Relaxed structures: Al2Cu

The outermost plane of Cu on both faces of a (010) film of Al2Cu was replaced by Co, Ni or Ru. The film has 18 atoms in its cell. They relaxed, at the in-plane lattice that an earlier step gave it.

A (010) film of Al2Cu, about 8 Å thick ({110} on the underlying cubic axes), relaxed in PBEsol:
18
Lattice="6.6606 -0.015 0 -0.0149 4.5958 0 0 0 19.9595" pbc="T T F"
Al 6.648 1.151 6.454
Al 4.399 4.099 6.516
Cu 2.259 2.752 6.804
Al 2.286 0.5 7.824
Al 0.076 3.423 7.829
Cu 4.493 1.876 7.907
Al 6.577 1.138 9.295
Al 4.392 4.082 9.303
Cu 2.204 2.737 9.354
Cu 4.442 1.844 10.605
Al 2.253 0.499 10.656
Al 0.068 3.443 10.664
Al 6.57 1.158 12.13
Cu 2.153 2.705 12.053
Al 4.36 4.08 12.135
Cu 4.387 1.829 13.155
Al 2.247 0.482 13.444
Al -0.002 3.43 13.505

A (010) film of Al2Cu, about 8 Å thick ({110} on the underlying cubic axes), with Co for the outermost Cu, relaxed in PBEsol:
18
Lattice="6.6606 -0.015 0 -0.0149 4.5958 0 0 0 20.0516" pbc="T T F"
Al 5.241 0.27 6.432
Al 1.26 1.805 6.537
Cu 5.57 2.61 7.012
Co 3.17 3.68 7.283
Al 0.893 4.013 7.94
Al 3.454 1.405 8.013
Al 6.448 1.472 9.04
Al 4.622 3.858 9.208
Cu 2.269 2.901 9.641
Cu 4.376 1.68 10.411
Al 2.024 0.723 10.844
Al 0.197 3.109 11.012
Al 3.192 3.176 12.039
Al 5.753 0.568 12.112
Co 3.476 0.901 12.769
Cu 1.076 1.971 13.039
Al 5.385 2.775 13.515
Al 1.404 4.311 13.62

A (010) film of Al2Cu, about 8 Å thick ({110} on the underlying cubic axes), with Ni for the outermost Cu, relaxed in PBEsol:
18
Lattice="6.6606 -0.015 0 -0.0149 4.5958 0 0 0 20.0516" pbc="T T F"
Al 0.397 1.33 6.382
Al 4.956 4.449 6.634
Cu 5.149 2.237 7.703
Ni 3.112 3.496 7.669
Al 2.716 1.191 7.751
Al 0.766 3.573 7.815
Al 0.042 1.181 9.258
Al 4.45 4.197 9.417
Cu 2.13 2.656 9.795
Cu 4.516 1.925 10.257
Al 2.196 0.384 10.634
Al 6.603 3.4 10.794
Al 5.88 1.007 12.236
Cu 1.497 2.344 12.349
Al 3.93 3.39 12.301
Ni 3.534 1.085 12.382
Al 1.689 0.132 13.418
Al 6.249 3.25 13.669

A (010) film of Al2Cu, about 8 Å thick ({110} on the underlying cubic axes), with Ru for the outermost Cu, relaxed in PBEsol:
18
Lattice="6.6606 -0.015 0 -0.0149 4.5958 0 0 0 20.0516" pbc="T T F"
Al 5.232 0.218 6.348
Al 1.201 1.547 6.574
Cu 5.551 2.529 6.985
Ru 3.06 3.701 7.114
Al 3.438 1.401 8.03
Al 0.761 3.835 7.986
Al 6.445 1.376 9.092
Al 4.579 3.816 9.123
Cu 2.281 2.917 9.671
Cu 4.364 1.664 10.381
Al 2.067 0.764 10.928
Al 0.201 3.205 10.96
Al 3.208 3.18 12.021
Al 5.885 0.746 12.065
Ru 3.586 0.88 12.937
Cu 1.095 2.052 13.067
Al 5.445 3.034 13.477
Al 1.414 4.363 13.704
